Computed properties of ZrTiTa2Sn2Te12 (P1)

This crystal was modelled from HfTaSnS6 (Cm; itself made from SnS2 by substitution) by replacing Hf by Zr, then replacing S by Te, then replacing 50% of the Zr by Ti in an ordered pattern.

How was it computed?
Structure relaxed by rVV10 in our DFT code. Also run on that structure: the hybrid HSE06 (our DFT code) and r2SCAN+rVV10 (VASP).

Computing times, on virtual CPUs of a shared AMD EPYC server
Method | k-points | One run
rVV10 (our DFT code) | 5×5×3 | 3.6 min on 2 CPUs
r2SCAN+rVV10 (VASP) | 5×5×3 | not given
MVS (VASP) | 5×5×3 | not given
HISS (our DFT code) | 5×5×3 | 3 min on 16 CPUs
HSE06 (our DFT code) | 5×5×3 | 2.8 min on 16 CPUs
One run is the wall time to compute the 18-atom cell from scratch, at fixed geometry with those k-points, plus any analysis of its bands, orbitals and charges, which differs between methods.

HSE06 tends to make a metal's bands too wide and its moments too large, so a GGA is often nearer to measurement. The density of states is a broadened average over interpolated bands, and can be 20% or more from the value at the Fermi level itself. The geometry comes from the rVV10 functional, which tends to make lattice constants too large, by up to about 3%.

What does the calculation predict?
Property | Method and value
Formation energy (eV/atom) | rVV10 gives −0.359
Volume per atom (Å³) | rVV10 gives 31.17
Density of states within 0.4 eV of E_F (states/eV per atom) | rVV10 gives 0.49, HSE06 gives 0.33, r2SCAN+rVV10 gives 0.42

It has no band gap in rVV10. It has none in HISS or HSE06 either.

Where are the atoms?
The crystal is triclinic (P1). Its primitive cell in extended XYZ format, in Å:
18
Lattice="-0.1326 3.9283 6.5433 0.1387 3.9159 -6.5363 -10.9446 -1.9693 0.217" pbc="T T T"
Te -9.923 3.918 -1.417
Te -9.956 -0.007 -1.436
Te -1.269 5.881 1.791
Te -1.205 1.964 1.826
Te -2.371 3.984 -1.699
Te -2.511 3.863 4.839
Te -4.517 3.849 -4.742
Te -4.644 3.979 1.806
Te -5.86 1.962 -1.756
Te -5.888 1.957 4.859
Te -8.717 1.946 -4.611
Te -8.827 1.952 1.922
Sn -7.209 -0.009 0.095
Sn -7.194 3.918 0.124
Ti -3.568 5.88 0.032
Zr -3.574 1.955 0.023
Ta 0 3.917 -6.468
Ta -0.134 3.93 0.071